Relaxed structures: ZrB2

Superlattices of ZrB2 and VB2 were built with (0001) interfaces. Each has n planes of Zr and then n of V, and n was varied. Each stands free: its atoms and lattice relaxed, so the two kinds of layer share one in-plane lattice. The two pure crystals are given unstrained, in the same structure.

ZrB2 (P6/mmm), relaxed in rMS-RPBEl (VASP):
{"group": "P6/mmm", "cell": {"a": 3.173, "c": 3.549}, "sites": [["B", "2d", "1/3", "2/3", 0.5], ["Zr", "1a", 0, 0, 0]]}

ZrVB4 (P6/mmm), 1 + 1 superlattice, relaxed in r2SCAN (our DFT code):
{"group": "P6/mmm", "cell": {"a": 3.076, "c": 6.583}, "sites": [["B", "4h", "1/3", "2/3", 0.2268], ["V", "1a", 0, 0, 0], ["Zr", "1b", 0, 0, 0.5]]}

ZrVB4 (P6/mmm), 1 + 1 superlattice, relaxed in PBEsol (our DFT code):
{"group": "P6/mmm", "cell": {"a": 3.067, "c": 6.51}, "sites": [["B", "4h", "1/3", "2/3", 0.2272], ["V", "1a", 0, 0, 0], ["Zr", "1b", 0, 0, 0.5]]}

ZrVB4 (P6/mmm), 1 + 1 superlattice, relaxed in rMS-RPBEl (VASP):
{"group": "P6/mmm", "cell": {"a": 3.086, "c": 6.589}, "sites": [["B", "4h", "1/3", "2/3", 0.2277], ["V", "1a", 0, 0, 0], ["Zr", "1b", 0, 0, 0.5]]}

ZrVB4 (P6/mmm), 1 + 1 superlattice, relaxed in SCAN (VASP):
{"group": "P6/mmm", "cell": {"a": 3.069, "c": 6.581}, "sites": [["B", "4h", "1/3", "2/3", 0.2266], ["V", "1a", 0, 0, 0], ["Zr", "1b", 0, 0, 0.5]]}

ZrVB4 (P6/mmm), 2 + 2 superlattice, relaxed in r2SCAN (our DFT code):
{"group": "P6/mmm", "cell": {"a": 3.08, "c": 13.131}, "sites": [["B", "2c", "1/3", "2/3", 0], ["B", "2d", "1/3", "2/3", 0.5], ["B", "4h", "1/3", "2/3", 0.2259], ["V", "2e", 0, 0, 0.1115], ["Zr", "2e", 0, 0, 0.3624]]}

ZrVB4 (P6/mmm), 2 + 2 superlattice, relaxed in PBEsol (our DFT code):
{"group": "P6/mmm", "cell": {"a": 3.071, "c": 12.987}, "sites": [["B", "2c", "1/3", "2/3", 0], ["B", "2d", "1/3", "2/3", 0.5], ["B", "4h", "1/3", "2/3", 0.2264], ["V", "2e", 0, 0, 0.112], ["Zr", "2e", 0, 0, 0.3627]]}

ZrVB4 (P6/mmm), 2 + 2 superlattice, relaxed in SCAN (VASP):
{"group": "P6/mmm", "cell": {"a": 3.072, "c": 13.13}, "sites": [["B", "2c", "1/3", "2/3", 0], ["B", "2d", "1/3", "2/3", 0.5], ["B", "4h", "1/3", "2/3", 0.2258], ["V", "2e", 0, 0, 0.1117], ["Zr", "2e", 0, 0, 0.3624]]}

VB2 (P6/mmm), relaxed in rMS-RPBEl (VASP):
{"group": "P6/mmm", "cell": {"a": 3.002, "c": 3.027}, "sites": [["B", "2d", "1/3", "2/3", 0.5], ["V", "1a", 0, 0, 0]]}
